Relaxed structures: CaAg2Zn2

In CaAg2Zn2, every Ca atom was replaced by Sr, Y or Eu. Each began in the structure of CaAg2Zn2, and the atoms and the lattice relaxed within its symmetry.

CaAg2Zn2 (I4/mmm), relaxed in SG4 (VASP):
{"group": "I4/mmm", "cell": {"a": 4.167, "c": 11.242}, "sites": [["Ag", "4d", 0, 0.5, 0.25], ["Ca", "2a", 0, 0, 0], ["Zn", "4e", 0, 0, 0.3914]]}

CaAg2Zn2 (I4/mmm), relaxed in HSE06 (our DFT code):
{"group": "I4/mmm", "cell": {"a": 4.308, "c": 11.252}, "sites": [["Ag", "4d", 0, 0.5, 0.25], ["Ca", "2a", 0, 0, 0], ["Zn", "4e", 0, 0, 0.3898]]}

CaAg2Zn2 (I4/mmm), relaxed in LDA (SIESTA):
{"group": "I4/mmm", "cell": {"a": 4.097, "c": 11.119}, "sites": [["Ag", "4d", 0, 0.5, 0.25], ["Ca", "2a", 0, 0, 0], ["Zn", "4e", 0, 0, 0.3921]]}

SrAg2Zn2 (I4/mmm), relaxed in PBEsol (our DFT code):
{"group": "I4/mmm", "cell": {"a": 4.505, "c": 10.313}, "sites": [["Ag", "4d", 0, 0.5, 0.25], ["Sr", "2a", 0, 0, 0], ["Zn", "4e", 0, 0, 0.3793]]}

SrAg2Zn2 (I4/mmm), relaxed in r2SCAN (our DFT code):
{"group": "I4/mmm", "cell": {"a": 4.572, "c": 10.322}, "sites": [["Ag", "4d", 0, 0.5, 0.25], ["Sr", "2a", 0, 0, 0], ["Zn", "4e", 0, 0, 0.3782]]}

SrAg2Zn2 (I4/mmm), relaxed in HSE06 (our DFT code) (doubtful: it relaxed to a cell whose proportions differ from the given one's by over 8%):
{"group": "I4/mmm", "cell": {"a": 4.786, "c": 9.808}, "sites": [["Ag", "4d", 0, 0.5, 0.25], ["Sr", "2a", 0, 0, 0], ["Zn", "4e", 0, 0, 0.3692]]}

YAg2Zn2 (I4/mmm), relaxed in SG4 (VASP):
{"group": "I4/mmm", "cell": {"a": 4.051, "c": 11.402}, "sites": [["Ag", "4d", 0, 0.5, 0.25], ["Y", "2a", 0, 0, 0], ["Zn", "4e", 0, 0, 0.3942]]}

YAg2Zn2 (I4/mmm), relaxed in HSE06 (our DFT code):
{"group": "I4/mmm", "cell": {"a": 4.136, "c": 11.544}, "sites": [["Ag", "4d", 0, 0.5, 0.25], ["Y", "2a", 0, 0, 0], ["Zn", "4e", 0, 0, 0.3936]]}

YAg2Zn2 (I4/mmm), relaxed in LDA (SIESTA):
{"group": "I4/mmm", "cell": {"a": 3.985, "c": 11.261}, "sites": [["Ag", "4d", 0, 0.5, 0.25], ["Y", "2a", 0, 0, 0], ["Zn", "4e", 0, 0, 0.395]]}

EuAg2Zn2 (I4/mmm), spin-polarized, relaxed in r2SCAN (our DFT code):
{"group": "I4/mmm", "cell": {"a": 4.298, "c": 11.16}, "sites": [["Ag", "4d", 0, 0.5, 0.25], ["Eu", "2a", 0, 0, 0], ["Zn", "4e", 0, 0, 0.3882]]}

EuAg2Zn2 (I4/mmm), held on the lattice of CaAg2Zn2, spin-polarized, relaxed in PBEsol (our DFT code):
{"group": "I4/mmm", "cell": {"a": 4.171, "c": 11.169}, "sites": [["Ag", "4d", 0, 0.5, 0.25], ["Eu", "2a", 0, 0, 0], ["Zn", "4e", 0, 0, 0.3904]]}

EuAg2Zn2 (I4/mmm), held on the lattice of CaAg2Zn2, spin-polarized, relaxed in r2SCAN (our DFT code):
{"group": "I4/mmm", "cell": {"a": 4.227, "c": 11.188}, "sites": [["Ag", "4d", 0, 0.5, 0.25], ["Eu", "2a", 0, 0, 0], ["Zn", "4e", 0, 0, 0.3894]]}

EuAg2Zn2 (I4/mmm), held on the lattice of CaAg2Zn2, spin-polarized, relaxed in HSE06 (our DFT code):
{"group": "I4/mmm", "cell": {"a": 4.308, "c": 11.252}, "sites": [["Ag", "4d", 0, 0.5, 0.25], ["Eu", "2a", 0, 0, 0], ["Zn", "4e", 0, 0, 0.3879]]}
